Relaxed structures: Na2Bi2SO3

In Na2Bi2SO3, every Na atom was replaced by Li or Ag. Each began in the structure of Na2Bi2SO3, and the atoms and the lattice relaxed within its symmetry.

Na2Bi2SO3 (Imm2), unstable to distortion according to a learned potential, relaxed in r2SCAN+D3(BJ) (VASP):
{"group": "Imm2", "cell": {"a": 4.649, "b": 4.72, "c": 14.329}, "sites": [["Bi", "2a", 0, 0, 0.5402], ["Bi", "2b", 0, 0.5, 0.2291], ["Na", "2a", 0, 0, 0.0534], ["Na", "2b", 0, 0.5, 0.7465], ["O", "2a", 0, 0, 0.215], ["O", "2a", 0, 0, 0.6963], ["O", "2b", 0, 0.5, 0.0736], ["S", "2b", 0, 0.5, 0.4459]]}

Na2Bi2SO3 (Imm2), unstable to distortion according to a learned potential, relaxed in PBE+D3(BJ) (VASP):
{"group": "Imm2", "cell": {"a": 4.687, "b": 4.763, "c": 14.088}, "sites": [["Bi", "2a", 0, 0, 0.5377], ["Bi", "2b", 0, 0.5, 0.2302], ["Na", "2a", 0, 0, 0.0522], ["Na", "2b", 0, 0.5, 0.7507], ["O", "2a", 0, 0, 0.219], ["O", "2a", 0, 0, 0.6975], ["O", "2b", 0, 0.5, 0.0689], ["S", "2b", 0, 0.5, 0.4439]]}

Li2Bi2SO3 (Imm2), unstable to distortion according to a learned potential, relaxed in PBE+D3(BJ) (VASP):
{"group": "Imm2", "cell": {"a": 4.519, "b": 4.554, "c": 14.524}, "sites": [["Bi", "2a", 0, 0, 0.5429], ["Bi", "2b", 0, 0.5, 0.2374], ["Li", "2a", 0, 0, 0.0685], ["Li", "2b", 0, 0.5, 0.7161], ["O", "2a", 0, 0, 0.203], ["O", "2a", 0, 0, 0.7029], ["O", "2b", 0, 0.5, 0.0797], ["S", "2b", 0, 0.5, 0.4494]]}

Ag2Bi2SO3 (Imm2), unstable to distortion according to a learned potential, relaxed in PBE+D3(BJ) (VASP):
{"group": "Imm2", "cell": {"a": 4.534, "b": 5.452, "c": 11.724}, "sites": [["Ag", "2a", 0, 0, 0.0534], ["Ag", "2b", 0, 0.5, 0.7448], ["Bi", "2a", 0, 0, 0.487], ["Bi", "2b", 0, 0.5, 0.2299], ["O", "2a", 0, 0, 0.2694], ["O", "2a", 0, 0, 0.6846], ["O", "2b", 0, 0.5, 0.043], ["S", "2b", 0, 0.5, 0.4879]]}

Ag2Bi2SO3 (Imm2), held on the lattice of Na2Bi2SO3, relaxed in r2SCAN+D3(BJ) (VASP):
{"group": "Imm2", "cell": {"a": 4.651, "b": 4.719, "c": 14.336}, "sites": [["Ag", "2a", 0, 0, 0.0342], ["Ag", "2b", 0, 0.5, 0.7375], ["Bi", "2a", 0, 0, 0.5447], ["Bi", "2b", 0, 0.5, 0.2356], ["O", "2a", 0, 0, 0.2196], ["O", "2a", 0, 0, 0.6986], ["O", "2b", 0, 0.5, 0.0816], ["S", "2b", 0, 0.5, 0.4481]]}

Ag2Bi2SO3 (Imm2), held on the lattice of Na2Bi2SO3, relaxed in PBE+D3(BJ) (VASP):
{"group": "Imm2", "cell": {"a": 4.687, "b": 4.763, "c": 14.087}, "sites": [["Ag", "2a", 0, 0, 0.0279], ["Ag", "2b", 0, 0.5, 0.7437], ["Bi", "2a", 0, 0, 0.5427], ["Bi", "2b", 0, 0.5, 0.2363], ["O", "2a", 0, 0, 0.2251], ["O", "2a", 0, 0, 0.7001], ["O", "2b", 0, 0.5, 0.0769], ["S", "2b", 0, 0.5, 0.4473]]}
